Relaxed structures: MoGe2

In MoGe2, every Mo atom was replaced by Ti or V. Each began in the structure of MoGe2, and the atoms and the lattice relaxed within its symmetry.

MoGe2 (I4/mmm), relaxed in OFR2 (VASP):
{"group": "I4/mmm", "cell": {"a": 3.309, "c": 8.187}, "sites": [["Ge", "4e", 0, 0, 0.3382], ["Mo", "2a", 0, 0, 0]]}

TiGe2 (I4/mmm), unstable to distortion according to a learned potential, relaxed in OFR2 (VASP):
{"group": "I4/mmm", "cell": {"a": 3.351, "c": 8.502}, "sites": [["Ge", "4e", 0, 0, 0.3377], ["Ti", "2a", 0, 0, 0]]}

TiGe2 (I4/mmm), unstable to distortion according to a learned potential, relaxed in r2SCAN+SOC (our DFT code):
{"group": "I4/mmm", "cell": {"a": 3.362, "c": 8.527}, "sites": [["Ge", "4e", 0, 0, 0.3371], ["Ti", "2a", 0, 0, 0]]}

TiGe2 (I4/mmm), unstable to distortion according to a learned potential, relaxed in HSE06 (our DFT code):
{"group": "I4/mmm", "cell": {"a": 3.323, "c": 8.619}, "sites": [["Ge", "4e", 0, 0, 0.3363], ["Ti", "2a", 0, 0, 0]]}

VGe2 (I4/mmm), relaxed in OFR2 (VASP):
{"group": "I4/mmm", "cell": {"a": 3.249, "c": 8.154}, "sites": [["Ge", "4e", 0, 0, 0.3391], ["V", "2a", 0, 0, 0]]}

TiGe2 (I4/mmm), held on the lattice of MoGe2, relaxed in r2SCAN (our DFT code):
{"group": "I4/mmm", "cell": {"a": 3.319, "c": 8.194}, "sites": [["Ge", "4e", 0, 0, 0.3362], ["Ti", "2a", 0, 0, 0]]}

TiGe2 (I4/mmm), held on the lattice of MoGe2, relaxed in PBEsol (our DFT code):
{"group": "I4/mmm", "cell": {"a": 3.297, "c": 8.188}, "sites": [["Ge", "4e", 0, 0, 0.3363], ["Ti", "2a", 0, 0, 0]]}

TiGe2 (I4/mmm), held on the lattice of MoGe2, relaxed in WC (GPAW):
{"group": "I4/mmm", "cell": {"a": 3.304, "c": 8.213}, "sites": [["Ge", "4e", 0, 0, 0.3364], ["Ti", "2a", 0, 0, 0]]}

TiGe2 (I4/mmm), held on the lattice of MoGe2, relaxed in OFR2 (VASP):
{"group": "I4/mmm", "cell": {"a": 3.309, "c": 8.187}, "sites": [["Ge", "4e", 0, 0, 0.3363], ["Ti", "2a", 0, 0, 0]]}

TiGe2 (I4/mmm), held on the lattice of MoGe2, relaxed in r2SCAN+SOC (our DFT code):
{"group": "I4/mmm", "cell": {"a": 3.319, "c": 8.193}, "sites": [["Ge", "4e", 0, 0, 0.3362], ["Ti", "2a", 0, 0, 0]]}

TiGe2 (I4/mmm), held on the lattice of MoGe2, relaxed in HSE06 (our DFT code):
{"group": "I4/mmm", "cell": {"a": 3.303, "c": 8.159}, "sites": [["Ge", "4e", 0, 0, 0.3361], ["Ti", "2a", 0, 0, 0]]}
